Relaxed structures: Zn6S5Se

In Zn6S5Se, one S atom in 15 (site 3 of 5) was replaced by Cl, Br or I. All runs used one cell of 36 atoms, in which the atoms and the lattice relaxed.

Zn6S5Se (Cm), relaxed in r2SCAN:
{"group": "Cm", "cell": {"a": 6.653, "b": 3.841, "c": 18.987, "beta": 96.71}, "sites": [["S", "2a", 0.0703, 0.5, 0.7104], ["S", "2a", 0.1798, 0.5, 0.0393], ["S", "2a", 0.1821, 0, 0.5462], ["S", "2a", 0.4012, 0, 0.2035], ["S", "2a", 0.4581, 0.5, 0.8747], ["Se", "2a", 0.292, 0.5, 0.3762], ["Zn", "2a", 0.1114, 0.5, 0.8343], ["Zn", "2a", 0.2211, 0.5, 0.1632], ["Zn", "2a", 0.2235, 0, 0.6701], ["Zn", "2a", 0.3353, 0.5, 0.5061], ["Zn", "2a", 0.4423, 0, 0.327], ["Zn", "2a", 0.4996, 0.5, 0.9987]]}

Zn6S5Se (Cm), relaxed in PBEsol:
{"group": "Cm", "cell": {"a": 6.612, "b": 3.818, "c": 18.874, "beta": 96.71}, "sites": [["S", "2a", 0.0703, 0.5, 0.7105], ["S", "2a", 0.1798, 0.5, 0.0393], ["S", "2a", 0.1821, 0, 0.5463], ["S", "2a", 0.4012, 0, 0.2034], ["S", "2a", 0.4581, 0.5, 0.8746], ["Se", "2a", 0.292, 0.5, 0.3764], ["Zn", "2a", 0.1113, 0.5, 0.8343], ["Zn", "2a", 0.2211, 0.5, 0.1631], ["Zn", "2a", 0.2236, 0, 0.6702], ["Zn", "2a", 0.3354, 0.5, 0.5063], ["Zn", "2a", 0.4422, 0, 0.3268], ["Zn", "2a", 0.4996, 0.5, 0.9987]]}

Zn6S5Se (Cm), relaxed in r2SCAN+rVV10:
{"group": "Cm", "cell": {"a": 6.628, "b": 3.826, "c": 18.919, "beta": 96.71}, "sites": [["S", "2a", 0.0419, 0, 0.1254], ["S", "2a", 0.0988, 0.5, 0.7965], ["S", "2a", 0.3179, 0.5, 0.4538], ["S", "2a", 0.3202, 0, 0.9607], ["S", "2a", 0.4297, 0, 0.2896], ["Se", "2a", 0.208, 0, 0.6237], ["Zn", "2a", 0.0004, 0, 0.0013], ["Zn", "2a", 0.0578, 0.5, 0.6731], ["Zn", "2a", 0.1647, 0, 0.4939], ["Zn", "2a", 0.2765, 0.5, 0.3299], ["Zn", "2a", 0.2789, 0, 0.8368], ["Zn", "2a", 0.3887, 0, 0.1657]]}

Cl substituting for S (site 3 of 5) in Zn6S5Se (Cm), 1 in 15, relaxed in r2SCAN:
36
Lattice="-5.8073 3.3531 -0.0002 5.8071 3.3527 0.0003 -1.9365 -1.118 -18.9767" pbc="T T T"
Zn -3.872 2.242 -18.956
Zn -0.007 2.232 -18.956
Zn -1.93 5.585 -18.956
S 0 0 -18.216
S -1.936 3.353 -18.216
S 1.935 3.353 -18.227
Zn -0.001 -0.001 -15.865
Zn -1.937 3.353 -15.865
Zn 1.935 3.352 -15.871
S -1.938 1.117 -15.127
S 1.935 1.118 -15.126
S 0 4.469 -15.126
Zn -1.937 1.117 -12.793
Zn 1.935 1.118 -12.792
Zn 0 4.47 -12.792
Se -0.001 0 -11.872
Se -1.936 3.352 -11.872
Se 1.935 3.353 -11.87
Zn -5.8 3.347 -9.423
Zn 1.926 3.347 -9.422
Zn -1.937 3.363 -9.423
S -3.865 2.23 -8.646
S -0.009 2.23 -8.646
S 3.87 2.243 -8.646
Zn -4.021 2.321 -6.344
Zn 0.148 2.321 -6.344
Zn -1.937 5.416 -6.344
Cl -1.937 1.117 -5.467
S 1.935 1.117 -5.463
S -0.001 4.47 -5.463
Zn 1.937 1.118 -3.101
Zn 0.001 4.471 -3.101
Zn -1.935 1.118 -2.903
S -5.795 3.347 -2.352
S 1.924 3.346 -2.351
S -1.935 3.367 -2.352

Cl substituting for S (site 3 of 5) in Zn6S5Se (Cm), 1 in 15, relaxed in PBEsol:
36
Lattice="-5.7702 3.3317 -0.0001 5.7699 3.3313 0.0002 -1.9237 -1.1106 -18.8574" pbc="T T T"
Zn -3.847 2.227 -18.838
Zn -0.005 2.218 -18.838
Zn -1.919 5.55 -18.838
S 0 0 -18.103
S -1.924 3.332 -18.103
S 1.923 3.331 -18.113
Zn -0.001 -0.001 -15.767
Zn -1.924 3.331 -15.767
Zn 1.922 3.331 -15.772
S -1.925 1.11 -15.034
S 1.922 1.111 -15.034
S 0 4.441 -15.034
Zn -1.924 1.11 -12.715
Zn 1.924 1.111 -12.715
Zn 0.001 4.442 -12.715
Se 0 0 -11.793
Se -1.923 3.332 -11.793
Se 1.923 3.331 -11.792
Zn -5.761 3.326 -9.358
Zn -1.924 3.343 -9.358
Zn 1.913 3.325 -9.357
S -3.839 2.216 -8.592
S -0.01 2.216 -8.592
S 3.846 2.231 -8.592
Zn -3.991 2.303 -6.3
Zn 0.143 2.304 -6.3
Zn -1.924 5.387 -6.3
Cl -1.924 1.11 -5.433
S 1.923 1.11 -5.427
S -0.001 4.442 -5.427
Zn 1.924 1.111 -3.081
Zn 0.001 4.443 -3.081
Zn -1.922 1.111 -2.899
S -5.757 3.325 -2.338
S -1.922 3.347 -2.338
S 1.911 3.325 -2.338

Cl substituting for S (site 3 of 5) in Zn6S5Se (Cm), 1 in 15, relaxed in HSE06:
36
Lattice="-5.8461 3.3752 0.0001 5.8462 3.3753 -0.0001 -1.9484 -1.1249 -19.1217" pbc="T T T"
Zn -0.006 2.246 -19.093
Zn -3.897 2.258 -19.093
Zn -1.941 5.622 -19.093
S 1.949 3.375 -18.362
S 0.001 0 -18.349
S -1.948 3.376 -18.349
Zn 0.001 0 -15.983
Zn -1.948 3.376 -15.983
Zn 1.949 3.375 -15.991
S -1.95 1.124 -15.242
S 1.949 1.127 -15.241
S 0.002 4.5 -15.241
Zn -1.949 1.125 -12.893
Zn 1.949 1.126 -12.891
Zn 0.001 4.5 -12.891
Se -0.001 0 -11.969
Se -1.949 3.374 -11.969
Se 1.95 3.376 -11.967
Zn -5.838 3.371 -9.504
Zn -1.948 3.384 -9.504
Zn 1.941 3.371 -9.502
S -3.892 2.247 -8.719
S -0.006 2.247 -8.719
S 3.898 2.257 -8.719
Zn -4.052 2.34 -6.4
Zn 0.154 2.339 -6.4
Zn -1.949 5.447 -6.4
Cl -1.949 1.125 -5.502
S 1.949 1.125 -5.503
S 0 4.5 -5.503
Zn 1.949 1.125 -3.124
Zn 0 4.5 -3.124
Zn -1.949 1.125 -2.925
S -5.834 3.368 -2.36
S -1.949 3.389 -2.36
S 1.937 3.368 -2.36

Br substituting for S (site 3 of 5) in Zn6S5Se (Cm), 1 in 15, relaxed in r2SCAN:
36
Lattice="-5.8206 3.3608 -0.0002 5.8204 3.3604 0.0005 -1.9412 -1.1208 -19.0373" pbc="T T T"
Zn -0.012 2.233 -18.996
Zn -3.881 2.253 -18.996
Zn -1.929 5.594 -18.996
S -0.001 0 -18.259
S -1.941 3.36 -18.259
S 1.939 3.36 -18.281
Zn -0.001 -0.001 -15.908
Zn -1.942 3.361 -15.908
Zn 1.938 3.36 -15.923
S -1.944 1.118 -15.179
S 1.939 1.122 -15.176
S 0.001 4.479 -15.176
Zn -1.942 1.119 -12.845
Zn 1.94 1.121 -12.84
Zn 0 4.48 -12.84
Se -0.003 0.001 -11.925
Se -1.941 3.358 -11.925
Se 1.941 3.361 -11.922
Zn -5.816 3.357 -9.477
Zn -1.941 3.366 -9.477
Zn 1.934 3.357 -9.475
S -3.882 2.24 -8.698
S -0.002 2.24 -8.698
S 3.879 2.239 -8.698
Zn -4.098 2.365 -6.407
Zn 0.217 2.366 -6.407
Zn -1.941 5.35 -6.407
Br -1.941 1.12 -5.489
S 1.939 1.119 -5.472
S -0.001 4.48 -5.472
Zn 1.941 1.121 -3.085
Zn 0.001 4.481 -3.085
Zn -1.939 1.121 -2.805
S -5.799 3.349 -2.334
S 1.919 3.349 -2.334
S -1.94 3.386 -2.334

Br substituting for S (site 3 of 5) in Zn6S5Se (Cm), 1 in 15, relaxed in PBEsol:
36
Lattice="-5.7833 3.3393 -0.0002 5.7831 3.3389 0.0003 -1.9285 -1.1134 -18.9135" pbc="T T T"
Zn -3.856 2.238 -18.874
Zn -0.011 2.22 -18.874
Zn -1.918 5.559 -18.873
S 1.927 3.339 -18.164
S 0 0 -18.142
S -1.928 3.339 -18.142
Zn -5.784 3.338 -15.807
Zn -1.929 3.339 -15.807
Zn 1.926 3.338 -15.821
S -1.931 1.111 -15.083
S 1.926 1.115 -15.08
S 0.001 4.45 -15.08
Zn -1.929 1.112 -12.765
Zn 1.928 1.114 -12.76
Zn 0.001 4.451 -12.76
Se -0.002 0.001 -11.845
Se -1.928 3.337 -11.845
Se 1.929 3.34 -11.842
Zn -5.778 3.335 -9.409
Zn -1.928 3.346 -9.409
Zn 1.921 3.335 -9.407
S -3.855 2.225 -8.642
S -0.003 2.225 -8.642
S 3.855 2.227 -8.641
Zn -4.064 2.345 -6.36
Zn 0.207 2.346 -6.36
Zn -1.929 5.325 -6.36
Br -1.929 1.112 -5.453
S 1.927 1.112 -5.433
S -0.001 4.452 -5.433
Zn 1.929 1.113 -3.066
Zn 0.001 4.453 -3.066
Zn -1.927 1.114 -2.799
S -5.76 3.327 -2.32
S 1.906 3.327 -2.32
S -1.927 3.365 -2.32

Br substituting for S (site 3 of 5) in Zn6S5Se (Cm), 1 in 15, relaxed in HSE06:
36
Lattice="-5.8597 3.3833 -0.0001 5.8595 3.383 0.0001 -1.9535 -1.1279 -19.1711" pbc="T T T"
Zn -0.012 2.249 -19.126
Zn -3.906 2.269 -19.126
Zn -1.942 5.632 -19.125
S 0 0 -18.382
S -1.953 3.383 -18.382
S 1.953 3.383 -18.404
Zn -5.859 3.383 -16.016
Zn -1.954 3.384 -16.016
Zn 1.952 3.382 -16.031
S -1.956 1.126 -15.283
S 1.953 1.13 -15.28
S 0.001 4.509 -15.28
Zn -1.955 1.127 -12.935
Zn 1.953 1.128 -12.93
Zn 0 4.51 -12.93
Se -0.003 0.001 -12.013
Se -1.954 3.381 -12.013
Se 1.954 3.384 -12.01
Zn -5.856 3.38 -9.549
Zn -1.954 3.388 -9.549
Zn 1.948 3.38 -9.547
S -3.909 2.256 -8.763
S 0.001 2.256 -8.763
S -1.954 5.636 -8.763
Zn -4.118 2.378 -6.449
Zn 0.212 2.378 -6.449
Zn -1.953 5.394 -6.449
Br -1.953 1.128 -5.528
S 1.953 1.128 -5.518
S 0 4.511 -5.518
Zn 1.954 1.128 -3.117
Zn 0 4.511 -3.117
Zn -1.953 1.128 -2.834
S -5.839 3.372 -2.344
S -1.953 3.407 -2.344
S 1.933 3.372 -2.344

I substituting for S (site 3 of 5) in Zn6S5Se (Cm), 1 in 15, relaxed in r2SCAN:
36
Lattice="-5.8386 3.3712 -0.0002 5.8383 3.3707 0.0005 -1.9473 -1.1243 -19.1243" pbc="T T T"
Zn -0.02 2.236 -19.054
Zn -3.893 2.269 -19.053
Zn -1.928 5.607 -19.053
S 1.945 3.37 -18.356
S -0.001 -0.001 -18.32
S -1.947 3.371 -18.32
Zn -5.839 3.37 -15.969
Zn -1.948 3.372 -15.969
Zn 1.944 3.37 -15.994
S -1.951 1.121 -15.25
S 1.945 1.126 -15.245
S 0.002 4.492 -15.245
Zn -1.948 1.123 -12.917
Zn 1.946 1.125 -12.908
Zn 0.001 4.493 -12.908
Se -0.005 0.002 -12
Se -1.947 3.366 -12
Se 1.949 3.373 -11.995
Zn -0.003 0.001 -9.552
Zn -1.947 3.368 -9.552
Zn 1.947 3.372 -9.548
S -3.907 2.255 -8.774
S 0.011 2.254 -8.774
S -1.947 5.603 -8.774
Zn -4.197 2.423 -6.499
Zn 0.306 2.424 -6.5
Zn -1.947 5.267 -6.499
I -1.946 1.124 -5.505
S 1.945 1.123 -5.499
S -0.001 4.494 -5.499
Zn 1.947 1.124 -3.072
Zn 0 4.495 -3.072
Zn -1.945 1.124 -2.67
S -5.804 3.352 -2.309
S -1.946 3.41 -2.309
S 1.913 3.352 -2.31

I substituting for S (site 3 of 5) in Zn6S5Se (Cm), 1 in 15, relaxed in PBEsol:
36
Lattice="-5.8009 3.3494 -0.0002 5.8008 3.3491 0.0003 -1.9344 -1.1168 -18.9917" pbc="T T T"
Zn -0.02 2.221 -18.924
Zn -3.868 2.254 -18.923
Zn -1.916 5.571 -18.923
S -0.001 -0.001 -18.197
S -1.935 3.349 -18.197
S 1.932 3.348 -18.236
Zn -5.801 3.348 -15.86
Zn -1.935 3.35 -15.86
Zn 1.931 3.348 -15.887
S -1.939 1.114 -15.148
S 1.932 1.119 -15.142
S 0.002 4.463 -15.142
Zn -1.935 1.115 -12.831
Zn 1.934 1.118 -12.82
Zn 0.002 4.465 -12.82
Se -0.004 0.002 -11.913
Se -1.934 3.345 -11.913
Se 1.937 3.351 -11.908
Zn -0.001 0 -9.48
Zn -1.934 3.348 -9.48
Zn 1.934 3.349 -9.475
S -3.878 2.239 -8.711
S 0.009 2.238 -8.711
S -1.934 5.569 -8.711
Zn -4.16 2.401 -6.447
Zn 0.293 2.402 -6.447
Zn -1.934 5.245 -6.446
I -1.934 1.116 -5.462
S 1.933 1.116 -5.456
S -0.001 4.465 -5.456
Zn 1.934 1.117 -3.054
Zn 0.001 4.466 -3.054
Zn -1.933 1.117 -2.662
S -5.765 3.329 -2.298
S 1.899 3.329 -2.298
S -1.933 3.391 -2.297

I substituting for S (site 3 of 5) in Zn6S5Se (Cm), 1 in 15, relaxed in r2SCAN+rVV10:
36
Lattice="-5.8137 3.3583 -0.0005 5.8121 3.3556 0.001 -1.9398 -1.1199 -19.0477" pbc="T T T"
Zn -0.021 2.226 -18.978
Zn -3.878 2.259 -18.978
Zn -1.922 5.583 -18.977
S 1.935 3.355 -18.285
S -0.002 -0.001 -18.247
S -1.94 3.356 -18.247
Zn -5.814 3.357 -15.906
Zn -1.94 3.358 -15.906
Zn 1.934 3.355 -15.932
S -1.943 1.116 -15.191
S 1.936 1.122 -15.185
S 0.001 4.473 -15.185
Zn -1.94 1.118 -12.867
Zn 1.937 1.12 -12.858
Zn 0 4.474 -12.858
Se -0.005 0.001 -11.951
Se -1.94 3.352 -11.951
Se 1.939 3.358 -11.944
Zn -0.005 -0.001 -9.512
Zn -1.941 3.353 -9.512
Zn 1.936 3.356 -9.506
S -3.891 2.244 -8.738
S 0.006 2.242 -8.738
S -1.942 5.58 -8.738
Zn -4.177 2.413 -6.47
Zn 0.305 2.414 -6.472
Zn -1.939 5.247 -6.47
I -1.938 1.119 -5.482
S -3.877 4.476 -5.471
S -0.002 4.476 -5.471
Zn 1.937 1.118 -3.062
Zn -0.002 4.476 -3.062
Zn -1.938 1.119 -2.665
S -5.78 3.338 -2.301
S 1.902 3.336 -2.302
S -1.939 3.397 -2.301

I substituting for S (site 3 of 5) in Zn6S5Se (Cm), 1 in 15, relaxed in HSE06:
36
Lattice="-5.8791 3.3946 -0.0002 5.8788 3.3941 0.0004 -1.9605 -1.1319 -19.2449" pbc="T T T"
Zn -3.92 2.283 -19.172
Zn -0.019 2.252 -19.171
Zn -1.942 5.647 -19.171
S 1.959 3.394 -18.464
S 0 0 -18.432
S -1.96 3.394 -18.432
Zn -5.879 3.393 -16.067
Zn -1.961 3.395 -16.067
Zn 1.958 3.393 -16.088
S -1.963 1.129 -15.343
S 1.958 1.134 -15.339
S 0.001 4.524 -15.339
Zn -1.962 1.13 -12.993
Zn 1.958 1.132 -12.986
Zn 0 4.524 -12.986
Se -0.004 0.001 -12.079
Se -1.961 3.39 -12.079
Se 1.961 3.395 -12.076
Zn -0.002 0 -9.611
Zn -1.96 3.393 -9.611
Zn 1.96 3.394 -9.609
S -3.933 2.27 -8.832
S 0.012 2.27 -8.832
S -1.96 5.642 -8.832
Zn -4.226 2.441 -6.544
Zn 0.306 2.44 -6.543
Zn -1.959 5.303 -6.543
I -1.96 1.132 -5.547
S 1.96 1.132 -5.539
S 0 4.526 -5.539
Zn 1.96 1.132 -3.093
Zn 0.001 4.526 -3.093
Zn -1.959 1.132 -2.703
S -5.848 3.377 -2.32
S -1.959 3.43 -2.32
S 1.929 3.377 -2.32
